Relaxed structures: Ge3Si

Films of Ge3Si with (010) faces were cut to different thicknesses. Hydrogen caps every broken bond. Indices refer to the conventional cell of the ordered crystal (Pmm2). On the hexagonal axes of the simpler crystal in which Si and Ge aren't told apart, (010) is of the type {0001}. The in-plane lattice was held at the bulk's, and all atoms relaxed.

Ge3Si (Pmm2), relaxed in HSE06 (our DFT code):
{"group": "Pmm2", "cell": {"a": 3.959, "b": 6.527, "c": 6.852}, "sites": [["Ge", "2g", 0, 0.1887, 0.3393], ["Ge", "2h", 0.5, 0.1898, 0.8273], ["Ge", "2h", 0.5, 0.3115, 0.1662], ["Si", "2g", 0, 0.318, 0.6671]]}

Ge3Si (Pmm2), relaxed in PBEsol (our DFT code):
{"group": "Pmm2", "cell": {"a": 3.951, "b": 6.512, "c": 6.836}, "sites": [["Ge", "2g", 0, 0.1888, 0.3394], ["Ge", "2h", 0.5, 0.1897, 0.8272], ["Ge", "2h", 0.5, 0.3114, 0.1661], ["Si", "2g", 0, 0.318, 0.6673]]}

Ge3Si (Pmm2), relaxed in r2SCAN+D3(BJ) (our DFT code):
{"group": "Pmm2", "cell": {"a": 3.935, "b": 6.497, "c": 6.811}, "sites": [["Ge", "2g", 0, 0.1885, 0.3391], ["Ge", "2h", 0.5, 0.1895, 0.8275], ["Ge", "2h", 0.5, 0.3117, 0.1662], ["Si", "2g", 0, 0.3178, 0.6672]]}

Ge3Si (Pmm2), relaxed in LDA (CP2K):
{"group": "Pmm2", "cell": {"a": 3.9, "b": 6.437, "c": 6.747}, "sites": [["Ge", "2g", 0, 0.1885, 0.3384], ["Ge", "2h", 0.5, 0.1893, 0.8282], ["Ge", "2h", 0.5, 0.3118, 0.1663], ["Si", "2g", 0, 0.3175, 0.6671]]}

The (010) surface of Ge3Si (Pmm2), 6.5 Å film, hydrogen-capped, relaxed in HSE06 (our DFT code):
12
Lattice="6.852 0 0 0 3.9587 0 0 0 20.1733" pbc="T T F"
H 4.5 0 6.539
H 1.21 1.979 6.57
Ge 4.53 0 8.079
Ge 1.18 1.979 8.111
Si 2.287 0 8.903
Ge 5.708 1.979 8.859
Si 2.287 0 11.27
Ge 5.708 1.979 11.314
Ge 4.53 0 12.094
Ge 1.18 1.979 12.063
H 4.5 0 13.635
H 1.21 1.979 13.603

The (010) surface of Ge3Si (Pmm2), 6.5 Å film, hydrogen-capped, relaxed in PBEsol (our DFT code):
12
Lattice="6.8356 0 0 0 3.9509 0 0 0 20.1733" pbc="T T F"
H 4.49 0 6.535
H 1.206 1.975 6.567
Ge 4.519 0 8.084
Ge 1.177 1.975 8.116
Si 2.281 0 8.906
Ge 5.695 1.975 8.862
Si 2.281 0 11.268
Ge 5.695 1.975 11.311
Ge 4.519 0 12.089
Ge 1.177 1.975 12.058
H 4.49 0 13.638
H 1.206 1.975 13.607

The (010) surface of Ge3Si (Pmm2), 6.5 Å film, hydrogen-capped, relaxed in r2SCAN (our DFT code):
12
Lattice="6.8394 0 0 0 3.9519 0 0 0 20.1733" pbc="T T F"
H 4.497 0 6.546
H 1.203 1.976 6.575
Ge 4.523 0 8.083
Ge 1.177 1.976 8.112
Si 2.282 0 8.903
Ge 5.698 1.976 8.861
Si 2.282 0 11.271
Ge 5.698 1.976 11.312
Ge 4.523 0 12.091
Ge 1.177 1.976 12.061
H 4.497 0 13.627
H 1.203 1.976 13.598

The (010) surface of Ge3Si (Pmm2), 6.5 Å film, hydrogen-capped, relaxed in r2SCAN+D3(BJ) (our DFT code):
12
Lattice="6.8113 0 0 0 3.9353 0 0 0 20.1733" pbc="T T F"
H 4.479 0 6.547
H 1.197 1.968 6.576
Ge 4.504 0 8.083
Ge 1.172 1.968 8.112
Si 2.273 0 8.905
Ge 5.675 1.968 8.864
Si 2.273 0 11.268
Ge 5.675 1.968 11.309
Ge 4.504 0 12.091
Ge 1.172 1.968 12.062
H 4.479 0 13.627
H 1.197 1.968 13.598

The (010) surface of Ge3Si (Pmm2), 6.5 Å film, hydrogen-capped, relaxed in LDA (CP2K):
12
Lattice="6.7467 0 0 0 3.9 0 0 0 20.1733" pbc="T T F"
H 4.444 0 6.591
H 1.179 1.95 6.615
Ge 4.467 0 8.11
Ge 1.156 1.95 8.135
Si 2.251 0 8.916
Ge 5.62 1.95 8.88
Si 2.251 0 11.257
Ge 5.62 1.95 11.293
Ge 1.156 1.95 12.038
Ge 4.467 0 12.063
H 4.444 0 13.583
H 1.179 1.95 13.558

The (010) surface of Ge3Si (Pmm2), 13.0 Å film, hydrogen-capped, relaxed in HSE06 (our DFT code):
20
Lattice="6.852 0 0 0 3.9587 0 0 0 26.6857" pbc="T T F"
H 4.475 0 6.53
H 1.234 1.979 6.566
Ge 4.523 0 8.071
Ge 1.186 1.979 8.107
Ge 5.71 1.979 8.836
Si 2.284 0 8.911
Si 2.285 0 11.282
Ge 5.711 1.979 11.295
Ge 4.534 0 12.112
Ge 1.176 1.979 12.106
Ge 4.534 0 14.573
Ge 1.176 1.979 14.58
Si 2.285 0 15.404
Ge 5.711 1.979 15.391
Si 2.284 0 17.774
Ge 5.71 1.979 17.85
Ge 4.523 0 18.615
Ge 1.186 1.979 18.579
H 1.234 1.979 20.12
H 4.475 0 20.155

The (010) surface of Ge3Si (Pmm2), 13.0 Å film, hydrogen-capped, relaxed in PBEsol (our DFT code):
20
Lattice="6.8356 0 0 0 3.9509 0 0 0 26.6857" pbc="T T F"
H 4.462 0 6.534
H 1.233 1.975 6.569
Ge 4.511 0 8.084
Ge 1.185 1.975 8.118
Ge 5.697 1.975 8.846
Si 2.278 0 8.922
Si 2.279 0 11.288
Ge 5.697 1.975 11.299
Ge 4.523 0 12.115
Ge 1.174 1.975 12.109
Ge 4.523 0 14.57
Ge 1.174 1.975 14.576
Si 2.279 0 15.398
Ge 5.697 1.975 15.386
Si 2.278 0 17.763
Ge 5.697 1.975 17.84
Ge 4.511 0 18.602
Ge 1.185 1.975 18.567
H 1.233 1.975 20.117
H 4.462 0 20.152

The (010) surface of Ge3Si (Pmm2), 13.0 Å film, hydrogen-capped, relaxed in r2SCAN (our DFT code):
20
Lattice="6.8394 0 0 0 3.9519 0 0 0 26.6857" pbc="T T F"
H 4.472 0 6.54
H 1.226 1.976 6.572
Ge 4.516 0 8.077
Ge 1.183 1.976 8.11
Ge 5.7 1.976 8.841
Si 2.279 0 8.913
Si 2.28 0 11.283
Ge 5.7 1.976 11.296
Ge 4.527 0 12.114
Ge 1.173 1.976 12.108
Ge 4.527 0 14.571
Ge 1.173 1.976 14.578
Si 2.28 0 15.402
Ge 5.7 1.976 15.389
Si 2.279 0 17.773
Ge 5.7 1.976 17.845
Ge 4.516 0 18.609
Ge 1.183 1.976 18.576
H 4.472 0 20.146
H 1.226 1.976 20.113

The (010) surface of Ge3Si (Pmm2), 13.0 Å film, hydrogen-capped, relaxed in r2SCAN+D3(BJ) (our DFT code):
20
Lattice="6.8113 0 0 0 3.9353 0 0 0 26.6857" pbc="T T F"
H 4.454 0 6.552
H 1.221 1.968 6.584
Ge 4.497 0 8.089
Ge 1.178 1.968 8.121
Si 2.27 0 8.926
Ge 5.677 1.968 8.855
Si 2.271 0 11.29
Ge 5.677 1.968 11.303
Ge 4.508 0 12.119
Ge 1.168 1.968 12.113
Ge 4.508 0 14.567
Ge 1.168 1.968 14.573
Si 2.271 0 15.395
Ge 5.677 1.968 15.383
Si 2.27 0 17.759
Ge 5.677 1.968 17.83
Ge 4.497 0 18.597
Ge 1.178 1.968 18.565
H 4.454 0 20.134
H 1.221 1.968 20.101

The (010) surface of Ge3Si (Pmm2), 13.0 Å film, hydrogen-capped, relaxed in LDA (CP2K):
20
Lattice="6.7467 0 0 0 3.9 0 0 0 26.6857" pbc="T T F"
H 4.42 0 6.628
H 1.202 1.95 6.656
Ge 4.46 0 8.148
Ge 1.162 1.95 8.176
Ge 5.622 1.95 8.907
Si 2.249 0 8.97
Si 2.249 0 11.314
Ge 5.622 1.95 11.325
Ge 4.47 0 12.132
Ge 1.153 1.95 12.127
Ge 4.47 0 14.554
Ge 1.153 1.95 14.559
Si 2.249 0 15.372
Ge 5.622 1.95 15.36
Si 2.249 0 17.716
Ge 5.622 1.95 17.779
Ge 4.46 0 18.537
Ge 1.162 1.95 18.51
H 1.202 1.95 20.03
H 4.42 0 20.058

The (010) surface of Ge3Si (Pmm2), 19.5 Å film, hydrogen-capped, relaxed in HSE06 (our DFT code):
28
Lattice="6.852 0 0 0 3.9587 0 0 0 33.198" pbc="T T F"
H 4.479 0 6.524
H 1.23 1.979 6.557
Ge 4.524 0 8.065
Ge 1.185 1.979 8.098
Ge 5.71 1.979 8.831
Si 2.283 0 8.901
Si 2.284 0 11.271
Ge 5.711 1.979 11.291
Ge 4.532 0 12.105
Ge 1.179 1.979 12.099
Ge 4.529 0 14.567
Ge 1.182 1.979 14.575
Si 2.282 0 15.41
Ge 5.713 1.979 15.37
Si 2.282 0 17.788
Ge 5.713 1.979 17.828
Ge 4.529 0 18.631
Ge 1.182 1.979 18.623
Ge 4.532 0 21.093
Ge 1.179 1.979 21.099
Si 2.284 0 21.927
Ge 5.711 1.979 21.907
Si 2.283 0 24.297
Ge 5.71 1.979 24.367
Ge 4.524 0 25.133
Ge 1.185 1.979 25.1
H 1.23 1.979 26.641
H 4.479 0 26.674

The (010) surface of Ge3Si (Pmm2), 19.5 Å film, hydrogen-capped, relaxed in PBEsol (our DFT code):
28
Lattice="6.8356 0 0 0 3.9509 0 0 0 33.198" pbc="T T F"
H 4.467 0 6.535
H 1.228 1.975 6.566
Ge 4.512 0 8.085
Ge 1.183 1.975 8.116
Ge 5.697 1.975 8.849
Si 2.277 0 8.919
Si 2.278 0 11.284
Ge 5.698 1.975 11.303
Ge 4.52 0 12.115
Ge 1.177 1.975 12.109
Ge 4.517 0 14.572
Ge 1.18 1.975 14.578
Si 2.276 0 15.413
Ge 5.7 1.975 15.372
Si 2.276 0 17.785
Ge 5.7 1.975 17.826
Ge 4.517 0 18.626
Ge 1.18 1.975 18.62
Ge 4.52 0 21.083
Ge 1.177 1.975 21.089
Si 2.278 0 21.914
Ge 5.698 1.975 21.895
Si 2.277 0 24.28
Ge 5.697 1.975 24.35
Ge 4.512 0 25.113
Ge 1.183 1.975 25.082
H 1.228 1.975 26.632
H 4.467 0 26.663

The (010) surface of Ge3Si (Pmm2), 19.5 Å film, hydrogen-capped, relaxed in r2SCAN (our DFT code):
28
Lattice="6.8394 0 0 0 3.9519 0 0 0 33.198" pbc="T T F"
H 4.476 0 6.535
H 1.223 1.976 6.566
Ge 4.517 0 8.072
Ge 1.182 1.976 8.103
Ge 5.7 1.976 8.838
Si 2.279 0 8.905
Si 2.28 0 11.275
Ge 5.7 1.976 11.294
Ge 4.524 0 12.109
Ge 1.176 1.976 12.103
Ge 4.522 0 14.567
Ge 1.178 1.976 14.575
Si 2.278 0 15.41
Ge 5.702 1.976 15.372
Si 2.278 0 17.788
Ge 5.702 1.976 17.827
Ge 4.522 0 18.631
Ge 1.178 1.976 18.623
Ge 4.524 0 21.089
Ge 1.176 1.976 21.095
Si 2.28 0 21.923
Ge 5.7 1.976 21.904
Si 2.279 0 24.293
Ge 5.7 1.976 24.36
Ge 4.517 0 25.126
Ge 1.182 1.976 25.095
H 1.223 1.976 26.632
H 4.476 0 26.663

The (010) surface of Ge3Si (Pmm2), 19.5 Å film, hydrogen-capped, relaxed in r2SCAN+D3(BJ) (our DFT code):
28
Lattice="6.8113 0 0 0 3.9353 0 0 0 33.198" pbc="T T F"
H 4.458 0 6.56
H 1.217 1.968 6.59
Ge 4.498 0 8.097
Ge 1.177 1.968 8.127
Si 2.269 0 8.931
Ge 5.677 1.968 8.865
Si 2.27 0 11.295
Ge 5.677 1.968 11.313
Ge 4.506 0 12.126
Ge 1.171 1.968 12.121
Ge 4.503 0 14.575
Ge 1.173 1.968 14.582
Si 2.268 0 15.415
Ge 5.679 1.968 15.376
Si 2.268 0 17.783
Ge 5.679 1.968 17.822
Ge 4.503 0 18.623
Ge 1.173 1.968 18.616
Ge 4.506 0 21.072
Ge 1.171 1.968 21.077
Si 2.27 0 21.903
Ge 5.677 1.968 21.885
Si 2.269 0 24.267
Ge 5.677 1.968 24.333
Ge 4.498 0 25.101
Ge 1.177 1.968 25.071
H 4.458 0 26.638
H 1.217 1.968 26.608

The (010) surface of Ge3Si (Pmm2), 19.5 Å film, hydrogen-capped, relaxed in LDA (CP2K):
28
Lattice="6.7467 0 0 0 3.9 0 0 0 33.198" pbc="T T F"
H 4.424 0 6.667
H 1.198 1.95 6.692
Ge 4.461 0 8.187
Ge 1.161 1.95 8.213
Ge 5.622 1.95 8.947
Si 2.248 0 9.005
Si 2.249 0 11.349
Ge 5.623 1.95 11.367
Ge 4.467 0 12.17
Ge 1.155 1.95 12.165
Ge 4.465 0 14.594
Ge 1.158 1.95 14.6
Si 2.247 0 15.423
Ge 5.624 1.95 15.389
Si 2.247 0 17.775
Ge 5.624 1.95 17.809
Ge 4.465 0 18.604
Ge 1.158 1.95 18.598
Ge 4.467 0 21.028
Ge 1.155 1.95 21.033
Si 2.249 0 21.849
Ge 5.623 1.95 21.832
Si 2.248 0 24.193
Ge 5.622 1.95 24.251
Ge 4.461 0 25.011
Ge 1.161 1.95 24.985
H 4.424 0 26.531
H 1.198 1.95 26.506
